Relaxed structures from a DFT study of interstitial Cu in GaN (P63mc)

They can include metastable forms, forms that only their symmetry keeps from distorting, and reference structures, such as a clean host or a free molecule. Many lattices were held, and may come from another functional.

A supercell with the defect (1 Cu, 36 Ga and 36 N atoms, charge +1), relaxed in r2SCAN:
73
Lattice="9.567 0 0 4.7835 8.2853 0 0 0 10.3854" pbc="T T T"
Cu 3.189 0 1.339
N 6.398 1.852 1.95
N 9.541 1.852 1.949
N 7.97 4.574 1.95
N 3.186 1.89 1.968
N 4.782 4.6 1.952
N 11.157 4.6 1.952
N 6.331 7.337 1.968
N 9.609 7.337 1.968
N 12.753 7.364 1.952
Ga 7.97 0.915 2.601
Ga 3.186 3.712 2.607
Ga 6.372 3.682 2.601
Ga 9.567 3.682 2.601
Ga 4.753 6.426 2.607
Ga 11.187 6.426 2.607
Ga 1.496 0.974 2.681
Ga 4.876 0.974 2.682
Ga 7.97 6.332 2.682
N 1.589 0.928 4.591
N 4.794 0.928 4.592
N 7.975 0.924 4.551
N 3.192 3.688 4.553
N 6.382 3.684 4.551
N 9.568 3.684 4.551
N 4.784 6.445 4.553
N 7.975 6.437 4.592
N 11.167 6.445 4.553
Ga 3.191 1.855 5.203
Ga 6.397 1.853 5.216
Ga 9.553 1.853 5.216
Ga 4.789 4.603 5.191
Ga 7.975 4.586 5.216
Ga 11.161 4.603 5.191
Ga 6.371 7.362 5.203
Ga 9.58 7.361 5.203
Ga 12.759 7.371 5.191
N 4.786 4.598 7.139
N 11.154 4.598 7.139
N 12.753 7.368 7.139
N 3.186 1.843 7.152
N 6.382 1.843 7.158
N 9.557 1.843 7.157
N 7.97 4.592 7.158
N 6.372 7.36 7.152
N 9.568 7.36 7.152
Ga 1.586 0.921 7.767
Ga 4.786 0.921 7.767
Ga 7.97 0.917 7.795
Ga 3.186 3.693 7.761
Ga 6.374 3.681 7.795
Ga 9.566 3.681 7.795
Ga 4.769 6.435 7.761
Ga 7.97 6.436 7.767
Ga 11.17 6.435 7.761
N 1.588 0.928 9.727
N 4.795 0.928 9.727
N 7.975 0.921 9.749
N 3.192 3.722 9.717
N 6.379 3.686 9.749
N 9.571 3.686 9.749
N 4.754 6.428 9.717
N 7.975 6.436 9.727
N 11.197 6.428 9.717
Ga 3.192 1.917 10.296
Ga 6.317 7.331 10.297
Ga 9.634 7.33 10.297
Ga 6.385 1.846 10.379
Ga 9.565 1.846 10.378
Ga 4.79 4.603 10.384
Ga 7.975 4.6 10.379
Ga 11.161 4.603 10.384
Ga 12.759 7.371 10.384

A supercell with the defect (1 Cu, 96 Ga and 96 N atoms, charge +1), relaxed in r2SCAN:
193
Lattice="12.756 0 0 6.378 11.047 0 0 0 15.5782" pbc="T T T"
Cu 3.189 0.001 1.35
N 9.566 1.844 1.952
N 3.187 1.898 1.968
N 6.409 1.858 1.951
N 12.723 1.859 1.951
N 4.788 4.608 1.953
N 7.974 4.6 1.952
N 11.158 4.6 1.952
N 14.345 4.608 1.953
N 9.566 7.326 1.951
N 6.375 7.357 1.953
N 12.758 7.357 1.953
N 15.944 7.364 1.954
N 7.924 10.097 1.969
N 11.209 10.095 1.968
N 14.357 10.127 1.953
N 17.532 10.127 1.953
Ga 7.99 0.918 2.601
Ga 11.142 0.919 2.601
Ga 3.188 3.727 2.609
Ga 6.385 3.698 2.601
Ga 9.566 3.682 2.598
Ga 12.747 3.699 2.601
Ga 4.78 6.445 2.599
Ga 7.961 6.427 2.601
Ga 11.172 6.428 2.601
Ga 14.353 6.445 2.599
Ga 6.339 9.183 2.609
Ga 12.794 9.182 2.609
Ga 15.945 9.202 2.599
Ga 1.49 0.979 2.682
Ga 4.885 0.979 2.682
Ga 9.566 9.086 2.682
N 1.586 0.926 4.593
N 4.793 0.926 4.592
N 7.974 0.921 4.555
N 11.162 0.921 4.555
N 3.19 3.687 4.557
N 6.379 3.683 4.555
N 9.568 3.683 4.552
N 12.757 3.683 4.555
N 4.784 6.445 4.552
N 7.973 6.444 4.555
N 11.163 6.444 4.555
N 14.352 6.445 4.552
N 6.375 9.204 4.557
N 9.568 9.196 4.592
N 12.761 9.204 4.557
N 15.946 9.206 4.552
Ga 9.568 1.843 5.198
Ga 3.19 1.854 5.212
Ga 6.398 1.852 5.221
Ga 12.737 1.853 5.222
Ga 4.787 4.607 5.201
Ga 7.975 4.602 5.198
Ga 11.161 4.602 5.198
Ga 14.349 4.607 5.201
Ga 9.568 7.343 5.222
Ga 6.377 7.361 5.201
Ga 12.759 7.361 5.201
Ga 15.946 7.365 5.195
Ga 7.963 10.121 5.212
Ga 11.173 10.12 5.212
Ga 14.356 10.127 5.201
Ga 17.536 10.127 5.201
N 15.944 7.364 7.147
N 3.188 1.842 7.158
N 6.381 1.843 7.163
N 9.566 1.841 7.15
N 12.752 1.843 7.163
N 4.784 4.602 7.152
N 7.973 4.602 7.15
N 11.16 4.602 7.15
N 14.349 4.602 7.152
N 6.378 7.364 7.152
N 9.566 7.36 7.163
N 12.755 7.364 7.152
N 7.971 10.125 7.158
N 11.162 10.125 7.158
N 14.35 10.127 7.152
N 17.539 10.127 7.152
Ga 1.592 0.921 7.796
Ga 4.785 0.921 7.796
Ga 7.976 0.919 7.796
Ga 11.157 0.919 7.796
Ga 3.189 3.686 7.794
Ga 6.379 3.686 7.796
Ga 9.567 3.682 7.793
Ga 12.754 3.686 7.796
Ga 4.781 6.445 7.789
Ga 7.969 6.44 7.796
Ga 11.164 6.44 7.796
Ga 14.352 6.445 7.789
Ga 6.374 9.204 7.794
Ga 9.566 9.204 7.796
Ga 12.759 9.204 7.794
Ga 15.945 9.204 7.789
N 1.594 0.922 9.75
N 4.785 0.922 9.75
N 7.975 0.922 9.747
N 11.16 0.922 9.747
N 3.19 3.686 9.747
N 6.38 3.685 9.747
N 9.568 3.683 9.747
N 12.755 3.685 9.747
N 4.783 6.446 9.742
N 7.972 6.443 9.747
N 11.163 6.443 9.747
N 14.353 6.446 9.742
N 6.377 9.206 9.747
N 9.568 9.206 9.75
N 12.759 9.206 9.747
N 15.946 9.205 9.742
Ga 3.19 1.845 10.379
Ga 6.383 1.844 10.38
Ga 9.568 1.844 10.387
Ga 12.753 1.844 10.38
Ga 4.787 4.607 10.379
Ga 7.974 4.603 10.387
Ga 11.161 4.603 10.387
Ga 14.348 4.607 10.379
Ga 6.378 7.362 10.379
Ga 9.568 7.361 10.38
Ga 12.758 7.362 10.379
Ga 15.946 7.366 10.382
Ga 7.971 10.126 10.379
Ga 11.164 10.126 10.379
Ga 14.355 10.128 10.379
Ga 17.536 10.128 10.379
N 3.188 1.846 12.34
N 6.382 1.844 12.336
N 9.566 1.842 12.343
N 12.75 1.844 12.336
N 4.788 4.606 12.334
N 7.972 4.602 12.343
N 11.159 4.602 12.343
N 14.344 4.606 12.334
N 6.377 7.358 12.334
N 9.566 7.358 12.336
N 12.756 7.358 12.334
N 15.944 7.364 12.338
N 7.967 10.123 12.34
N 11.165 10.123 12.34
N 14.355 10.129 12.334
N 17.533 10.129 12.334
Ga 12.77 9.197 12.95
Ga 1.587 0.924 12.953
Ga 4.789 0.924 12.953
Ga 7.974 0.921 12.976
Ga 11.158 0.921 12.976
Ga 3.188 3.699 12.95
Ga 6.378 3.684 12.976
Ga 9.566 3.682 12.979
Ga 12.754 3.684 12.976
Ga 4.781 6.444 12.974
Ga 7.971 6.441 12.976
Ga 11.161 6.441 12.976
Ga 14.351 6.444 12.974
Ga 6.362 9.197 12.95
Ga 9.566 9.198 12.953
Ga 15.944 9.204 12.974
N 1.585 0.927 14.92
N 4.794 0.927 14.919
N 7.974 0.92 14.936
N 11.161 0.92 14.935
N 3.189 3.728 14.911
N 6.378 3.685 14.936
N 9.567 3.683 14.937
N 12.757 3.685 14.935
N 4.781 6.446 14.932
N 7.971 6.444 14.935
N 11.164 6.444 14.935
N 14.354 6.446 14.932
N 6.341 9.184 14.911
N 9.568 9.195 14.92
N 12.795 9.184 14.911
N 15.946 9.204 14.932
Ga 3.19 1.92 15.49
Ga 7.906 10.088 15.49
Ga 11.229 10.088 15.49
Ga 6.388 1.847 15.569
Ga 9.567 1.844 15.573
Ga 12.747 1.847 15.569
Ga 4.793 4.616 15.574
Ga 7.975 4.602 15.573
Ga 11.16 4.602 15.573
Ga 14.342 4.616 15.574
Ga 6.373 7.351 15.574
Ga 9.567 7.354 15.57
Ga 12.763 7.351 15.574
Ga 15.946 7.366 15.574
Ga 14.366 10.129 15.574
Ga 17.525 10.129 15.574

A supercell with the defect (1 Cu, 36 Ga and 36 N atoms, charge +1), relaxed in HSE06 with r2SCAN's correction to the forces for the k-mesh:
73
Lattice="9.5511 0 0 4.7755 8.2715 0 0 0 10.3603" pbc="T T T"
Cu 7.959 8.27 1.294
N 6.386 1.848 1.948
N 9.527 1.848 1.948
N 4.774 4.592 1.949
N 7.956 4.569 1.948
N 11.139 4.592 1.949
N 12.732 7.351 1.949
N 3.182 1.882 1.967
N 6.324 7.327 1.966
N 9.589 7.327 1.967
Ga 7.957 0.914 2.595
Ga 3.181 3.703 2.6
Ga 6.363 3.676 2.595
Ga 9.551 3.676 2.594
Ga 4.747 6.417 2.6
Ga 11.166 6.417 2.6
Ga 1.498 0.97 2.673
Ga 4.865 0.97 2.674
Ga 7.957 6.325 2.674
N 7.962 0.923 4.542
N 3.186 3.681 4.543
N 6.372 3.678 4.542
N 9.552 3.678 4.542
N 4.776 6.434 4.543
N 11.148 6.434 4.543
N 1.587 0.926 4.58
N 4.786 0.926 4.581
N 7.962 6.427 4.58
Ga 6.386 1.85 5.203
Ga 9.537 1.85 5.203
Ga 3.186 1.851 5.19
Ga 4.781 4.595 5.177
Ga 7.961 4.579 5.203
Ga 11.142 4.595 5.177
Ga 6.36 7.349 5.19
Ga 9.563 7.349 5.19
Ga 12.737 7.359 5.177
N 3.181 1.84 7.137
N 6.371 1.84 7.142
N 9.542 1.84 7.142
N 4.778 4.59 7.122
N 7.957 4.585 7.142
N 11.135 4.59 7.122
N 6.361 7.348 7.137
N 9.552 7.348 7.137
N 12.732 7.356 7.122
Ga 1.584 0.92 7.749
Ga 4.778 0.92 7.75
Ga 3.181 3.689 7.74
Ga 4.761 6.424 7.739
Ga 7.957 6.426 7.75
Ga 11.153 6.424 7.739
Ga 7.957 0.915 7.775
Ga 6.364 3.675 7.776
Ga 9.55 3.675 7.776
N 1.588 0.925 9.708
N 4.785 0.925 9.709
N 7.962 0.919 9.727
N 3.186 3.719 9.693
N 6.368 3.68 9.727
N 9.556 3.68 9.727
N 4.743 6.415 9.693
N 7.962 6.428 9.709
N 11.181 6.415 9.693
Ga 3.186 1.924 10.268
Ga 6.297 7.313 10.268
Ga 9.626 7.313 10.268
Ga 6.374 1.843 10.355
Ga 9.549 1.843 10.355
Ga 4.781 4.595 10.359
Ga 7.961 4.593 10.355
Ga 11.142 4.595 10.359
Ga 12.737 7.359 10.359

A supercell with the defect (1 Cu, 36 Ga and 36 N atoms, charge +1), relaxed in PBEsol with r2SCAN's correction to the forces for the k-mesh:
73
Lattice="9.5416 0 0 4.7708 8.2633 0 0 0 10.3637" pbc="T T T"
Cu 3.18 0 1.349
N 6.383 1.848 1.943
N 9.514 1.848 1.943
N 4.77 4.587 1.947
N 7.948 4.56 1.943
N 11.127 4.587 1.947
N 12.719 7.344 1.947
N 3.178 1.885 1.964
N 6.313 7.317 1.964
N 9.583 7.317 1.964
Ga 7.949 0.912 2.596
Ga 3.178 3.703 2.602
Ga 6.355 3.672 2.596
Ga 9.542 3.672 2.596
Ga 4.74 6.409 2.602
Ga 11.157 6.409 2.602
Ga 1.488 0.974 2.678
Ga 4.867 0.973 2.678
Ga 7.949 6.31 2.678
N 7.954 0.922 4.541
N 3.184 3.678 4.543
N 6.365 3.674 4.541
N 9.543 3.674 4.541
N 4.771 6.428 4.543
N 11.138 6.428 4.543
N 1.585 0.926 4.583
N 4.782 0.926 4.583
N 7.954 6.42 4.583
Ga 6.381 1.849 5.206
Ga 9.527 1.849 5.206
Ga 3.183 1.851 5.192
Ga 4.777 4.591 5.181
Ga 7.954 4.573 5.206
Ga 11.131 4.591 5.181
Ga 6.354 7.342 5.191
Ga 9.555 7.342 5.192
Ga 12.725 7.352 5.181
N 3.177 1.838 7.136
N 6.366 1.838 7.142
N 9.531 1.838 7.142
N 4.773 4.585 7.124
N 7.948 4.579 7.142
N 11.124 4.585 7.124
N 6.354 7.34 7.136
N 9.542 7.34 7.136
N 12.719 7.348 7.124
Ga 3.178 3.683 7.746
Ga 4.757 6.418 7.745
Ga 11.14 6.418 7.746
Ga 1.582 0.919 7.75
Ga 4.773 0.919 7.75
Ga 7.948 0.914 7.779
Ga 6.356 3.671 7.779
Ga 9.54 3.671 7.779
Ga 7.948 6.419 7.75
N 1.584 0.926 9.705
N 4.784 0.926 9.705
N 7.954 0.919 9.728
N 3.184 3.712 9.696
N 6.362 3.676 9.728
N 9.547 3.676 9.728
N 4.742 6.411 9.696
N 7.955 6.418 9.705
N 11.167 6.411 9.696
Ga 3.183 1.911 10.276
Ga 6.302 7.312 10.276
Ga 9.607 7.312 10.276
Ga 6.368 1.841 10.356
Ga 9.54 1.841 10.356
Ga 4.777 4.591 10.362
Ga 7.954 4.588 10.356
Ga 11.131 4.591 10.362
Ga 12.725 7.352 10.362
